Relaxed structures: LaTeO4F

One point defect at a time was put into LaTeO4F: O vacancy (site 1 of 3); O vacancy (site 3 of 3); Te vacancy. The perfect cell has 28 atoms. Its lattice was held, and the atoms relaxed.

A neutral O vacancy (site 1 of 3) in LaTeO4F (C2/m), 28-atom cell, relaxed in HSE06:
27
Lattice="0 -7.6703 0 -2.8315 3.8351 -6.9494 9.8579 0 -0.0155" pbc="T T T"
La -1.021 -3.835 -6.327
La 3.938 0 -6.243
O 3.682 -2.469 -5.937
F 1.599 0 -5.862
O 3.682 2.469 -5.937
F 6.601 -3.835 -5.784
O -1.108 -1.426 -5.786
O -1.108 1.426 -5.786
O 1.126 -3.835 -5.16
O 6.179 0 -5.189
Te 2.923 -3.835 -5.011
Te -1.9 0 -4.974
O 3.541 0 -3.759
O 3.403 -3.835 -3.289
O 8.399 0 -3.253
Te 8.988 -3.835 -1.997
Te 4.041 0 -2.048
O 5.809 0 -1.784
O 0.841 -3.835 -1.338
F 5.483 -3.835 -1.259
F 0.541 0 -1.251
O 3.274 -6.312 -1.099
O 3.274 -1.358 -1.099
O 8.225 -5.204 -0.982
O 8.225 -2.466 -0.982
La 3.157 -3.835 -0.849
La 8.065 0 -0.836

A neutral O vacancy (site 1 of 3) in LaTeO4F (C2/m), 28-atom cell, relaxed in PBEsol:
27
Lattice="0 -7.6429 0 -2.8387 3.8214 -6.9218 9.7458 0 0.0404" pbc="T T T"
La -1.049 -3.821 -6.297
La 3.846 0 -6.189
O 3.58 -2.453 -5.921
O 3.58 2.453 -5.921
O -1.127 -1.431 -5.797
F 1.533 0 -5.79
O -1.127 1.431 -5.797
F 6.471 -3.821 -5.692
O 6.03 0 -5.062
O 1.017 -3.821 -5.009
Te 2.841 -3.821 -4.939
Te -1.914 0 -4.94
O 3.392 0 -3.732
O 3.434 -3.821 -3.232
O 8.362 0 -3.169
Te 8.866 -3.821 -1.966
Te 3.997 0 -2.034
O 5.794 0 -1.844
O 0.856 -3.821 -1.388
F 5.432 -3.821 -1.229
F 0.541 0 -1.248
O 3.251 -6.28 -1.035
O 3.251 -1.363 -1.035
O 8.122 -5.201 -0.913
O 8.122 -2.442 -0.913
La 3.123 -3.821 -0.806
La 7.968 0 -0.763

A neutral O vacancy (site 1 of 3) in LaTeO4F (C2/m), 28-atom cell, relaxed in r2SCAN:
27
Lattice="0 -7.6684 0 -2.8555 3.8342 -6.9615 9.786 0 0.0477" pbc="T T T"
La -1.057 -3.834 -6.308
La 3.856 0 -6.206
O 3.582 -2.468 -5.937
O 3.582 2.468 -5.937
O -1.163 -1.422 -5.825
F 1.52 0 -5.821
O -1.163 1.422 -5.825
F 6.48 -3.834 -5.712
O 6.063 0 -5.068
O 1.044 -3.834 -5.043
Te 2.857 -3.834 -4.964
Te -1.93 0 -4.962
O 3.413 0 -3.725
O 3.447 -3.834 -3.267
O 8.395 0 -3.196
Te 8.894 -3.834 -1.982
Te 4.012 0 -2.035
O 5.8 0 -1.845
O 0.844 -3.834 -1.438
F 5.458 -3.834 -1.229
F 0.559 0 -1.244
O 3.279 -6.308 -1.043
O 3.279 -1.36 -1.043
O 8.174 -5.207 -0.921
O 8.174 -2.462 -0.921
La 3.125 -3.834 -0.822
La 8.004 0 -0.772

A neutral O vacancy (site 3 of 3) in LaTeO4F (C2/m), 28-atom cell, relaxed in HSE06:
27
Lattice="0 -7.6703 0 -2.8315 3.8351 -6.9494 9.8579 0 -0.0155" pbc="T T T"
La -0.975 -3.811 -6.069
La 3.818 -0.437 -6.072
O 3.836 -2.771 -5.959
O -1.153 -1.352 -5.955
F 6.497 -4.102 -5.868
O -1.155 1.414 -5.894
F 1.634 0.27 -5.849
O 1.246 -3.704 -5.266
O 6.143 -0.028 -5.319
Te -1.937 0.013 -5.051
Te 2.995 -4.152 -4.967
O 3.64 0.067 -3.687
O -1.433 -3.707 -3.621
O 3.291 -3.571 -3.259
O 8.378 -0.017 -3.333
Te 8.863 -3.723 -1.902
Te 4.072 0.022 -1.944
O 5.839 -0.124 -1.679
O 0.766 -3.676 -1.581
F 0.627 0.234 -1.153
O 3.343 -6.231 -1.084
O 8.174 -5.185 -1.058
F 5.492 -4.123 -1.145
O 8.027 -2.411 -0.955
O 3.26 -1.32 -1.024
La 3.153 -3.782 -0.928
La 8.19 0.065 -0.918

A neutral O vacancy (site 3 of 3) in LaTeO4F (C2/m), 28-atom cell, relaxed in PBEsol:
27
Lattice="0 -7.6429 0 -2.8387 3.8214 -6.9218 9.7458 0 0.0404" pbc="T T T"
La -1 -3.802 -6.053
O -1.166 -1.353 -5.983
La 3.743 -0.427 -6.035
O 3.759 -2.762 -5.939
O -1.167 1.417 -5.876
F 6.38 -4.112 -5.782
F 1.595 0.351 -5.817
O 1.168 -3.707 -5.166
O 6.002 -0.042 -5.168
Te -1.94 -0.001 -5.009
Te 2.94 -4.167 -4.914
O 3.491 0.115 -3.67
O 8.222 -3.646 -3.585
O 3.294 -3.571 -3.203
O 8.353 -0.065 -3.243
Te 8.741 -3.686 -1.853
Te 4.015 0.034 -1.933
O 5.809 -0.118 -1.724
O 0.778 -3.585 -1.622
F 0.629 0.222 -1.157
F 5.43 -4.184 -1.124
O 3.287 -6.206 -1.002
O 8.108 -5.191 -0.992
O 3.224 -1.326 -0.979
La 3.119 -3.767 -0.888
O 7.87 -2.42 -0.826
La 8.099 0.055 -0.849

A neutral O vacancy (site 3 of 3) in LaTeO4F (C2/m), 28-atom cell, relaxed in r2SCAN:
27
Lattice="0 -7.6684 0 -2.8555 3.8342 -6.9615 9.786 0 0.0477" pbc="T T T"
La -1.002 -3.814 -6.069
O 3.746 -2.784 -5.974
O -1.225 -1.355 -6.015
La 3.735 -0.429 -6.042
O -1.212 1.41 -5.917
F 6.397 -4.103 -5.809
F 1.537 0.252 -5.82
O 1.186 -3.726 -5.167
O 6.024 -0.03 -5.168
Te -1.965 0.001 -5.04
Te 2.955 -4.178 -4.938
O 3.486 0.089 -3.655
O 8.246 -3.669 -3.578
O 8.395 -0.057 -3.284
O 3.322 -3.569 -3.245
Te 8.772 -3.699 -1.857
Te 4.043 0.03 -1.938
O 5.833 -0.1 -1.769
O 0.765 -3.615 -1.664
F 0.659 0.209 -1.164
F 5.469 -4.107 -1.12
O 3.345 -6.231 -1.012
O 8.146 -5.188 -0.988
O 3.285 -1.323 -0.968
La 3.118 -3.78 -0.906
La 8.142 0.061 -0.865
O 7.94 -2.421 -0.838

A neutral Te vacancy in LaTeO4F (C2/m), 28-atom cell, spin-polarized, relaxed in HSE06:
27
Lattice="0 -7.6703 0 -2.8315 3.8351 -6.9494 9.8579 0 -0.0155" pbc="T T T"
F 6.551 -3.762 -6.417
La -0.942 -3.739 -6.412
O -1.324 -1.239 -6.413
La 3.904 -0.007 -5.846
O -0.937 1.517 -5.784
O 3.623 -2.393 -5.583
F 1.56 -0.16 -5.645
O 3.503 2.396 -5.604
Te -2.064 0.105 -5.375
O 1.017 -3.715 -5.025
O 6.065 -0.094 -4.901
Te 2.812 -3.804 -4.819
O -1.378 -0.374 -3.728
O 7.81 -3.826 -3.583
O 3.748 0.044 -3.435
O 7.279 -4.814 -3.189
O 3.124 -3.827 -3.042
Te 4.439 0.025 -1.796
F 0.984 -0.294 -1.561
O 6.224 -0.061 -1.597
La 8.598 -0.931 -1.447
F 5.627 -3.684 -1.027
O 3.686 -6.257 -0.883
O 3.632 -1.308 -0.848
La 3.351 -3.754 -0.687
O 8.403 -3.121 -0.603
O -0.09 -2.842 -0.238

A neutral Te vacancy in LaTeO4F (C2/m), 28-atom cell, spin-polarized, relaxed in PBEsol:
27
Lattice="0 -7.6429 0 -2.8387 3.8214 -6.9218 9.7458 0 0.0404" pbc="T T T"
La -0.991 -3.732 -6.31
O -1.315 -1.252 -6.261
F 6.424 -3.776 -6.099
La 3.825 -0.05 -5.87
O 3.699 2.405 -5.831
O -0.898 1.513 -5.712
O 3.662 -2.389 -5.615
F 1.499 -0.14 -5.646
Te -2.064 0.116 -5.218
O 1.093 -3.849 -5.107
Te 2.902 -3.872 -4.887
O 5.907 -0.153 -4.784
O -1.408 -0.312 -3.532
O 3.52 0.223 -3.491
O 7.866 -3.921 -3.44
O 7.206 -4.903 -3.178
O 3.223 -3.955 -3.093
Te 4.253 0.093 -1.848
O 6.048 0.029 -1.593
F 0.811 -0.167 -1.432
La 8.352 -0.857 -1.144
F 5.527 -3.636 -1.038
O 3.436 -1.304 -0.956
O 3.509 -6.195 -0.839
La 3.25 -3.728 -0.687
O 8.367 -3.144 -0.582
O -0.054 -2.785 -0.188

A neutral Te vacancy in LaTeO4F (C2/m), 28-atom cell, spin-polarized, relaxed in r2SCAN:
27
Lattice="0 -7.6684 0 -2.8555 3.8342 -6.9615 9.786 0 0.0477" pbc="T T T"
La -1.004 -3.74 -6.324
O -1.345 -1.243 -6.287
F 6.44 -3.819 -6.105
La 3.858 -0.06 -5.907
O 3.693 2.409 -5.858
O 3.7 -2.424 -5.676
F 1.502 -0.192 -5.708
O -0.92 1.522 -5.674
Te -2.067 0.117 -5.237
O 1.129 -3.839 -5.144
Te 2.929 -3.881 -4.931
O 5.951 -0.075 -4.784
O -1.421 -0.36 -3.571
O 7.788 -3.854 -3.456
O 3.529 0.154 -3.501
O 7.2 -4.853 -3.128
O 3.265 -3.96 -3.149
Te 4.256 0.072 -1.862
O 6.042 0.008 -1.608
F 0.811 -0.141 -1.424
La 8.385 -0.889 -1.15
F 5.56 -3.598 -1.05
O 3.446 -1.304 -0.952
O 3.529 -6.225 -0.883
La 3.26 -3.745 -0.711
O 8.439 -3.179 -0.579
O -0.013 -2.805 -0.175
